Relaxed structures: ZrSnS2Te2

In a sheet of ZrSnS2Te2, one S atom in 12 (next to 2 Sn and 1 Zr) was replaced by P, Br or Sb. All runs used one cell of 36 atoms, in which the atoms and the in-plane lattice relaxed.

A sheet of ZrSnS2Te2, relaxed in r2SCAN (our DFT code):
36
Lattice="-6.8876 11.4498 0 -6.8876 -11.4498 0 0 0 16.3423" pbc="T T F"
Te -7.163 -9.542 6.555
Te -7.163 -5.725 6.555
Te -10.168 -3.817 6.631
Te -3.28 -3.817 6.631
Te -7.163 -1.908 6.555
Te -10.168 0 6.631
Te -3.28 0 6.631
Te -7.163 1.908 6.555
Te -10.168 3.817 6.631
Te -3.28 3.817 6.631
Te -7.163 5.725 6.555
Te -7.163 9.542 6.555
Sn -5.684 -7.633 8.216
Sn -5.684 -3.817 8.216
Sn -12.572 0 8.216
Sn -5.684 0 8.216
Sn -5.684 3.817 8.216
Sn -5.684 7.633 8.216
Zr -9.183 -5.725 8.731
Zr -9.183 -1.908 8.731
Zr -2.295 -1.908 8.731
Zr -9.183 1.908 8.731
Zr -2.295 1.908 8.731
Zr -9.183 5.725 8.731
S -4.611 -5.725 9.716
S -11.499 -1.908 9.716
S -4.611 -1.908 9.716
S -11.499 1.908 9.716
S -4.611 1.908 9.716
S -4.611 5.725 9.716
S -7.96 -7.633 9.82
S -7.96 -3.817 9.82
S -7.96 0 9.82
S -1.073 0 9.82
S -7.96 3.817 9.82
S -7.96 7.633 9.82

A sheet of ZrSnS2Te2, relaxed in PBEsol (our DFT code):
36
Lattice="-6.8419 11.2309 0 -6.8419 -11.2309 0 0 0 16.3423" pbc="T T F"
Te -7.219 -9.359 6.526
Te -7.219 -5.615 6.526
Te -7.219 -1.872 6.526
Te -7.219 1.872 6.526
Te -7.219 5.615 6.526
Te -7.219 9.359 6.526
Te -10.057 -3.744 6.637
Te -3.215 -3.744 6.637
Te -10.057 0 6.637
Te -3.215 0 6.637
Te -10.057 3.744 6.637
Te -3.215 3.744 6.637
Sn -5.652 -7.487 8.212
Sn -5.652 -3.744 8.212
Sn -12.494 0 8.212
Sn -5.652 0 8.212
Sn -5.652 3.744 8.212
Sn -5.652 7.487 8.212
Zr -9.117 -5.615 8.757
Zr -9.117 -1.872 8.757
Zr -2.275 -1.872 8.757
Zr -9.117 1.872 8.757
Zr -2.275 1.872 8.757
Zr -9.117 5.615 8.757
S -4.564 -5.615 9.716
S -11.405 -1.872 9.716
S -4.563 -1.872 9.716
S -11.405 1.872 9.716
S -4.563 1.872 9.716
S -4.564 5.615 9.716
S -7.864 -7.487 9.82
S -7.864 -3.744 9.82
S -7.864 0 9.82
S -1.022 0 9.82
S -7.864 3.744 9.82
S -7.864 7.487 9.82

A sheet of ZrSnS2Te2, relaxed in SOGGA (VASP):
36
Lattice="-6.8102 11.141 0 -6.8102 -11.141 0 0 0 16.3423" pbc="T T F"
Te -7.189 -9.284 6.526
Te -7.189 -5.571 6.526
Te -7.189 -1.857 6.526
Te -7.189 1.857 6.526
Te -7.189 5.571 6.526
Te -7.189 9.284 6.526
Te -10.012 -3.714 6.637
Te -3.202 -3.714 6.637
Te -10.012 0 6.637
Te -3.202 0 6.637
Te -10.012 3.714 6.637
Te -3.202 3.714 6.637
Sn -5.627 -7.427 8.213
Sn -5.627 -3.714 8.213
Sn -12.438 0 8.213
Sn -5.627 0 8.213
Sn -5.627 3.714 8.213
Sn -5.627 7.427 8.213
Zr -9.076 -5.571 8.755
Zr -9.076 -1.857 8.755
Zr -2.266 -1.857 8.755
Zr -9.076 1.857 8.755
Zr -2.266 1.857 8.755
Zr -9.076 5.571 8.755
S -4.551 -5.571 9.718
S -11.361 -1.857 9.718
S -4.551 -1.857 9.718
S -11.361 1.857 9.718
S -4.551 1.857 9.718
S -4.551 5.571 9.718
S -7.811 -7.427 9.82
S -7.811 -3.714 9.82
S -7.811 0 9.82
S -1 0 9.82
S -7.811 3.714 9.82
S -7.811 7.427 9.82

A sheet of ZrSnS2Te2, relaxed in HSE06 (our DFT code):
36
Lattice="-6.9663 11.3108 0 -6.9663 -11.3108 0 0 0 16.3423" pbc="T T F"
Te -7.25 -9.426 6.618
Te -7.25 -5.655 6.618
Te -10.273 -3.77 6.623
Te -3.306 -3.77 6.623
Te -7.25 -1.885 6.618
Te -10.273 0 6.623
Te -3.306 0 6.623
Te -7.25 1.885 6.618
Te -10.273 3.77 6.623
Te -3.306 3.77 6.623
Te -7.25 5.655 6.618
Te -7.25 9.426 6.618
Sn -5.677 -7.541 8.156
Sn -5.677 -3.77 8.156
Sn -12.643 0 8.156
Sn -5.677 0 8.156
Sn -5.677 3.77 8.156
Sn -5.677 7.541 8.156
Zr -9.29 -5.655 8.747
Zr -9.29 -1.885 8.747
Zr -2.324 -1.885 8.747
Zr -9.29 1.885 8.747
Zr -2.324 1.885 8.747
Zr -9.29 5.655 8.747
S -4.692 -5.655 9.69
S -11.658 -1.885 9.69
S -4.692 -1.885 9.69
S -11.658 1.885 9.69
S -4.692 1.885 9.69
S -4.692 5.655 9.69
S -8.1 -7.541 9.835
S -8.1 -3.77 9.835
S -8.1 0 9.835
S -1.134 0 9.835
S -8.1 3.77 9.835
S -8.1 7.541 9.835

P substituting for S (next to 2 Sn and 1 Zr) in a sheet of ZrSnS2Te2, 1 in 12, relaxed in r2SCAN (our DFT code):
36
Lattice="-6.9293 11.3839 0 -6.9293 -11.3839 0 0 0 16.3423" pbc="T T F"
Te -7.167 -1.96 6.504
Te -10.219 -0.038 6.536
Te -7.164 1.897 6.462
Te -10.219 3.833 6.536
Te -7.167 5.754 6.504
Te -7.294 -9.487 6.62
Te -10.194 -3.856 6.603
Te -3.264 -3.733 6.603
Te -3.298 0.015 6.649
Te -3.298 3.779 6.649
Te -7.182 -5.825 6.677
Te -7.182 9.619 6.677
Sn -5.675 -3.798 8.194
Sn -5.747 0.002 8.16
Sn -5.747 3.792 8.16
Sn -5.675 7.593 8.194
Sn -5.546 -7.666 8.277
Sn -12.475 0.077 8.277
Zr -9.251 1.897 8.625
Zr -9.213 -1.908 8.667
Zr -9.213 5.702 8.667
Zr -9.266 -5.705 8.797
Zr -2.337 -1.885 8.797
Zr -2.352 1.897 8.818
S -4.581 -5.665 9.704
S -11.51 -1.925 9.704
S -4.703 -1.903 9.706
S -7.999 0.012 9.738
S -4.75 1.897 9.689
S -7.999 3.782 9.738
S -4.703 5.697 9.706
S -8.012 -3.786 9.811
P -11.577 1.897 9.836
S -8.012 7.581 9.811
S -8.197 -7.59 9.96
S -1.267 0 9.96

P substituting for S (next to 2 Sn and 1 Zr) in a sheet of ZrSnS2Te2, 1 in 12, relaxed in PBEsol (our DFT code):
36
Lattice="-6.8231 11.2011 0 -6.8231 -11.2011 0 0 0 16.3423" pbc="T T F"
Te -7.213 1.867 6.442
Te -7.175 -1.899 6.465
Te -7.175 5.633 6.465
Te -7.229 -9.334 6.571
Te -7.167 -5.748 6.587
Te -9.967 -3.786 6.593
Te -3.144 -3.681 6.593
Te -10.067 -0.037 6.59
Te -3.197 0.033 6.644
Te -3.197 3.701 6.644
Te -10.067 3.77 6.59
Te -7.167 9.482 6.587
Sn -5.615 -3.74 8.154
Sn -5.672 0.006 8.166
Sn -5.672 3.728 8.166
Sn -5.615 7.474 8.154
Sn -5.541 -7.544 8.392
Sn -12.364 0.077 8.392
Zr -9.079 -1.868 8.708
Zr -9.117 1.867 8.686
Zr -9.079 5.601 8.708
Zr -9.109 -5.602 8.778
Zr -2.286 -1.865 8.778
Zr -2.296 1.867 8.814
S -4.516 -5.545 9.727
S -11.339 -1.922 9.727
S -4.597 -1.867 9.683
S -4.616 1.867 9.701
S -4.597 5.601 9.683
S -7.831 -3.728 9.789
S -7.844 0.01 9.769
S -7.844 3.723 9.769
S -7.831 7.462 9.789
S -7.929 -7.461 9.898
S -1.106 -0.006 9.898
P -11.369 1.867 9.916

P substituting for S (next to 2 Sn and 1 Zr) in a sheet of ZrSnS2Te2, 1 in 12, relaxed in SOGGA (VASP):
36
Lattice="-6.7876 11.115 0 -6.7876 -11.115 0 0 0 16.3423" pbc="T T F"
Te -7.177 1.852 6.437
Te -7.142 -1.89 6.461
Te -7.142 5.595 6.461
Te -7.189 -9.262 6.578
Te -7.127 -5.707 6.591
Te -9.917 -3.763 6.593
Te -3.13 -3.647 6.593
Te -10.02 -0.039 6.587
Te -3.179 0.033 6.644
Te -10.02 3.744 6.587
Te -3.179 3.672 6.644
Te -7.127 9.412 6.591
Sn -5.588 -3.711 8.155
Sn -5.647 0.006 8.157
Sn -5.647 3.699 8.157
Sn -5.588 7.416 8.155
Sn -5.511 -7.487 8.398
Sn -12.299 0.077 8.398
Zr -9.034 -1.852 8.704
Zr -9.075 1.852 8.679
Zr -9.034 5.557 8.704
Zr -9.062 -5.559 8.778
Zr -2.274 -1.851 8.778
Zr -2.286 1.852 8.814
S -4.501 -5.496 9.732
S -11.289 -1.914 9.732
S -4.584 -1.848 9.683
S -4.605 1.852 9.697
S -4.584 5.553 9.683
S -7.773 -3.697 9.79
S -7.791 0.012 9.767
S -7.791 3.693 9.767
S -7.773 7.402 9.79
S -7.872 -7.404 9.902
S -1.084 -0.006 9.902
P -11.313 1.852 9.928

P substituting for S (next to 2 Sn and 1 Zr) in a sheet of ZrSnS2Te2, 1 in 12, relaxed in HSE06 (our DFT code) (doubtful: this method may have relaxed the cell to another structure than the given one):
36
Lattice="-7.2125 11.2081 0 -7.2125 -11.2081 0 0 0 16.3423" pbc="T T F"
Te -10.507 -3.791 6.512
Te -3.295 -3.681 6.512
Te -7.428 -1.976 6.53
Te -10.507 -0.007 6.516
Te -7.441 1.868 6.485
Te -10.507 3.743 6.516
Te -7.428 5.712 6.53
Te -3.542 0.017 6.611
Te -3.542 3.719 6.611
Te -7.657 -9.34 6.791
Te -7.42 -6.153 6.926
Te -7.42 9.889 6.926
Sn -5.713 -3.818 7.966
Sn -5.713 7.554 7.966
Sn -5.956 -0.028 8.073
Sn -5.956 3.764 8.073
Sn -5.389 -7.53 8.331
Sn -12.601 0.058 8.331
Zr -9.511 -1.961 8.645
Zr -9.491 1.868 8.648
Zr -9.511 5.697 8.645
Zr -9.802 -5.668 8.787
Zr -2.59 -1.804 8.787
Zr -2.648 1.868 8.819
S -5.02 -1.956 9.598
S -5.115 1.868 9.62
S -5.02 5.692 9.598
S -4.62 -5.532 9.677
S -11.833 -1.94 9.677
S -8.304 -0.033 9.705
S -8.304 3.769 9.705
S -8.546 -3.831 9.838
S -8.546 7.567 9.838
P -11.903 1.868 9.911
S -9.039 -7.495 10.156
S -1.826 0.023 10.156

Br substituting for S (next to 2 Sn and 1 Zr) in a sheet of ZrSnS2Te2, 1 in 12, relaxed in r2SCAN (our DFT code):
36
Lattice="-6.9384 11.5577 0 -6.9384 -11.5577 0 0 0 16.3423" pbc="T T F"
Te -7.238 -5.674 6.446
Te -7.238 9.527 6.446
Te -7.179 -9.631 6.535
Te -3.345 -3.896 6.636
Te -10.283 -3.809 6.636
Te -7.277 -1.852 6.601
Te -3.317 0.001 6.586
Te -7.233 1.926 6.646
Te -3.317 3.851 6.586
Te -7.277 5.704 6.601
Te -10.232 0.082 6.787
Te -10.232 3.77 6.787
Sn -5.86 -7.528 8.046
Sn -12.798 -0.177 8.046
Sn -5.737 -3.801 8.207
Sn -5.662 -0.003 8.221
Sn -5.662 3.855 8.221
Sn -5.737 7.654 8.207
Zr -9.244 -5.768 8.652
Zr -2.305 -1.938 8.652
Zr -2.306 1.926 8.655
Zr -9.271 -1.943 8.779
Zr -9.271 5.795 8.779
Zr -9.115 1.926 8.894
S -7.985 -7.695 9.716
S -4.69 -5.735 9.67
S -11.628 -1.97 9.67
S -4.595 -1.903 9.697
S -1.046 -0.011 9.716
S -4.582 1.926 9.706
S -4.595 5.756 9.697
S -8.031 -3.881 9.795
S -8.031 7.733 9.795
S -8.004 -0.055 9.896
S -8.004 3.908 9.896
Br -11.458 1.926 10.105

Br substituting for S (next to 2 Sn and 1 Zr) in a sheet of ZrSnS2Te2, 1 in 12, relaxed in PBEsol (our DFT code):
36
Lattice="-6.8649 11.3551 0 -6.8649 -11.3551 0 0 0 16.3423" pbc="T T F"
Te -7.243 -5.554 6.434
Te -7.243 9.339 6.434
Te -7.213 -9.463 6.47
Te -7.279 -1.821 6.579
Te -3.243 -0.009 6.599
Te -7.237 1.893 6.612
Te -3.243 3.794 6.599
Te -7.279 5.606 6.579
Te -3.275 -3.847 6.658
Te -10.14 -3.723 6.658
Te -10.063 0.086 6.777
Te -10.063 3.699 6.777
Sn -5.805 -7.415 8.007
Sn -12.67 -0.155 8.007
Sn -5.692 -3.735 8.226
Sn -5.615 -0.003 8.235
Sn -5.615 3.788 8.235
Sn -5.692 7.52 8.226
Zr -9.139 -5.675 8.686
Zr -2.274 -1.895 8.686
Zr -2.272 1.893 8.674
Zr -9.17 -1.908 8.805
Zr -9.17 5.693 8.805
Zr -9.017 1.893 8.904
S -7.858 -7.566 9.718
S -4.628 -5.661 9.668
S -11.492 -1.909 9.668
S -4.531 -1.877 9.713
S -0.994 -0.004 9.718
S -4.518 1.893 9.711
S -4.531 5.662 9.713
S -7.908 -3.811 9.809
S -7.908 7.596 9.809
S -7.874 -0.051 9.893
S -7.874 3.836 9.893
Br -11.37 1.893 10.025

Br substituting for S (next to 2 Sn and 1 Zr) in a sheet of ZrSnS2Te2, 1 in 12, relaxed in SOGGA (VASP):
36
Lattice="-6.8329 11.2658 0 -6.8329 -11.2658 0 0 0 16.3423" pbc="T T F"
Te -7.216 -5.512 6.437
Te -7.216 9.267 6.437
Te -7.191 -9.388 6.475
Te -7.245 -1.811 6.577
Te -3.229 -0.008 6.603
Te -7.2 1.878 6.604
Te -3.229 3.764 6.603
Te -7.245 5.566 6.577
Te -3.259 -3.817 6.657
Te -10.092 -3.694 6.657
Te -10.017 0.081 6.77
Te -10.017 3.674 6.77
Sn -5.775 -7.359 8.015
Sn -12.608 -0.151 8.015
Sn -5.665 -3.705 8.224
Sn -5.596 -0.002 8.238
Sn -5.596 3.758 8.238
Sn -5.665 7.461 8.224
Zr -9.097 -5.63 8.688
Zr -2.264 -1.88 8.688
Zr -2.266 1.878 8.68
Zr -9.127 -1.892 8.801
Zr -9.127 5.647 8.801
Zr -8.973 1.878 8.888
S -7.808 -7.508 9.724
S -4.612 -5.619 9.67
S -11.445 -1.892 9.67
S -4.519 -1.865 9.716
S -0.975 -0.003 9.724
S -4.513 1.878 9.717
S -4.519 5.62 9.716
S -7.858 -3.78 9.812
S -7.858 7.535 9.812
S -7.816 -0.05 9.888
S -7.816 3.805 9.888
Br -11.327 1.878 10.009

Br substituting for S (next to 2 Sn and 1 Zr) in a sheet of ZrSnS2Te2, 1 in 12, relaxed in HSE06 (our DFT code):
36
Lattice="-6.9433 11.466 0 -6.9433 -11.466 0 0 0 16.3423" pbc="T T F"
Te -7.257 -5.609 6.445
Te -7.257 9.431 6.445
Te -7.174 -9.555 6.536
Te -3.336 -3.874 6.644
Te -10.28 -3.77 6.644
Te -7.31 -1.814 6.641
Te -3.302 0 6.573
Te -3.302 3.822 6.573
Te -7.31 5.636 6.641
Te -7.268 1.911 6.712
Te -10.228 0.089 6.823
Te -10.228 3.733 6.823
Sn -5.859 -7.457 8.003
Sn -12.802 -0.187 8.003
Sn -5.722 -3.765 8.179
Sn -5.621 0 8.188
Sn -5.621 3.822 8.188
Sn -5.722 7.587 8.179
Zr -9.244 -5.72 8.64
Zr -2.301 -1.925 8.64
Zr -2.308 1.911 8.637
Zr -9.282 -1.931 8.807
Zr -9.282 5.753 8.807
Zr -9.141 1.911 8.96
S -4.722 -5.686 9.649
S -11.666 -1.958 9.649
S -7.963 -7.637 9.682
S -4.597 -1.875 9.677
S -1.02 -0.007 9.682
S -4.571 1.911 9.696
S -4.597 5.697 9.677
S -8.04 -3.861 9.798
S -8.04 7.683 9.798
S -8.043 -0.064 9.935
S -8.043 3.886 9.935
Br -11.501 1.911 10.106

Sb substituting for S (next to 2 Sn and 1 Zr) in a sheet of ZrSnS2Te2, 1 in 12, relaxed in r2SCAN (our DFT code):
36
Lattice="-6.9913 11.4181 0 -6.9913 -11.4181 0 0 0 16.3423" pbc="T T F"
Te -7.196 1.903 6.406
Te -7.234 -1.97 6.482
Te -7.234 5.776 6.482
Te -10.282 -3.868 6.58
Te -3.29 -3.744 6.58
Te -10.327 -0.013 6.555
Te -3.302 0.014 6.622
Te -10.327 3.819 6.555
Te -3.302 3.792 6.622
Te -7.362 -9.515 6.675
Te -7.224 -5.87 6.719
Te -7.224 9.677 6.719
Sn -5.769 -0.004 8.095
Sn -5.769 3.81 8.095
Sn -5.704 -3.786 8.164
Sn -5.704 7.592 8.164
Sn -5.573 -7.638 8.296
Sn -12.565 0.026 8.296
Zr -9.288 -1.924 8.643
Zr -9.203 1.903 8.588
Zr -9.288 5.73 8.643
Zr -9.37 -5.72 8.79
Zr -2.379 -1.892 8.79
Zr -2.412 1.903 8.819
S -4.837 1.903 9.632
S -4.582 -5.606 9.695
S -11.573 -2.006 9.695
S -4.763 -1.9 9.675
S -8.041 -0.007 9.705
S -8.041 3.813 9.705
S -4.763 5.706 9.675
S -8.088 -3.806 9.778
S -8.088 7.613 9.778
S -8.424 -7.61 10.019
S -1.433 -0.002 10.019
Sb -11.726 1.903 10.259

Sb substituting for S (next to 2 Sn and 1 Zr) in a sheet of ZrSnS2Te2, 1 in 12, relaxed in PBEsol (our DFT code):
36
Lattice="-6.8618 11.2304 0 -6.8618 -11.2304 0 0 0 16.3423" pbc="T T F"
Te -7.185 1.872 6.368
Te -7.226 -1.924 6.452
Te -7.226 5.667 6.452
Te -7.279 -9.359 6.609
Te -7.181 -5.755 6.626
Te -10.039 -3.795 6.59
Te -3.178 -3.692 6.59
Te -10.157 -0.02 6.59
Te -3.174 0.021 6.632
Te -3.174 3.723 6.632
Te -10.157 3.764 6.59
Te -7.181 9.498 6.626
Sn -5.641 -3.717 8.15
Sn -5.682 -0.001 8.103
Sn -5.682 3.744 8.103
Sn -5.641 7.461 8.15
Sn -5.572 -7.515 8.375
Sn -12.434 0.029 8.375
Zr -9.033 1.872 8.603
Zr -9.144 -1.861 8.685
Zr -9.144 5.604 8.685
Zr -9.166 -5.609 8.792
Zr -2.304 -1.878 8.792
Zr -2.337 1.872 8.825
S -4.535 -5.508 9.718
S -11.397 -1.979 9.718
S -4.627 -1.863 9.673
S -7.853 0.001 9.729
S -4.685 1.872 9.651
S -7.853 3.743 9.729
S -4.627 5.607 9.673
S -7.884 -3.719 9.772
S -7.884 7.463 9.772
S -8.078 -7.482 9.947
S -1.216 -0.005 9.947
Sb -11.449 1.872 10.296

Sb substituting for S (next to 2 Sn and 1 Zr) in a sheet of ZrSnS2Te2, 1 in 12, relaxed in SOGGA (VASP):
36
Lattice="-6.8208 11.1429 0 -6.8208 -11.1429 0 0 0 16.3423" pbc="T T F"
Te -7.145 1.857 6.36
Te -7.191 -1.909 6.451
Te -7.191 5.623 6.451
Te -7.231 -9.286 6.608
Te -7.139 -5.707 6.621
Te -9.982 -3.768 6.592
Te -3.161 -3.661 6.592
Te -10.102 -0.028 6.584
Te -3.154 0.018 6.633
Te -10.102 3.742 6.584
Te -3.154 3.696 6.633
Te -7.139 9.421 6.621
Sn -5.651 0.001 8.101
Sn -5.651 3.713 8.101
Sn -5.613 -3.688 8.153
Sn -5.613 7.402 8.153
Sn -5.544 -7.461 8.384
Sn -12.364 0.033 8.384
Zr -8.992 1.857 8.591
Zr -9.096 -1.842 8.685
Zr -9.096 5.556 8.685
Zr -9.109 -5.564 8.79
Zr -2.288 -1.864 8.79
Zr -2.32 1.857 8.82
S -4.523 -5.46 9.725
S -11.343 -1.969 9.725
S -4.607 -1.843 9.675
S -7.794 0.006 9.727
S -4.663 1.857 9.651
S -7.794 3.708 9.727
S -4.607 5.557 9.675
S -7.82 -3.685 9.773
S -7.82 7.4 9.773
S -8 -7.425 9.941
S -1.179 -0.004 9.941
Sb -11.373 1.857 10.313

Sb substituting for S (next to 2 Sn and 1 Zr) in a sheet of ZrSnS2Te2, 1 in 12, relaxed in HSE06 (our DFT code) (doubtful: this method may have relaxed the cell to another structure than the given one):
36
Lattice="-7.2249 11.2644 0 -7.2249 -11.2644 0 0 0 16.3423" pbc="T T F"
Te -10.525 -3.779 6.495
Te -3.3 -3.731 6.495
Te -3.494 0.008 6.512
Te -7.482 1.877 6.498
Te -3.494 3.747 6.512
Te -7.478 -1.941 6.552
Te -10.593 0.024 6.638
Te -10.593 3.731 6.638
Te -7.478 5.696 6.552
Te -7.615 -9.387 6.725
Te -7.394 -6.171 6.884
Te -7.394 9.926 6.884
Sn -5.724 -3.796 7.942
Sn -5.724 7.551 7.942
Sn -5.877 -0.02 7.966
Sn -5.877 3.775 7.966
Sn -5.48 -7.493 8.448
Sn -12.705 -0.017 8.448
Zr -9.791 -5.698 8.717
Zr -9.554 -1.962 8.681
Zr -2.566 -1.812 8.717
Zr -9.431 1.877 8.728
Zr -2.604 1.877 8.712
Zr -9.554 5.717 8.681
S -4.997 -1.906 9.539
S -5.087 1.877 9.521
S -4.997 5.661 9.539
S -4.657 -5.439 9.705
S -11.882 -2.07 9.705
S -8.536 -3.872 9.787
S -8.373 -0.06 9.781
S -8.373 3.814 9.781
S -8.536 7.627 9.787
S -9.034 -7.546 10.073
S -1.809 0.036 10.073
Sb -12.089 1.877 10.392
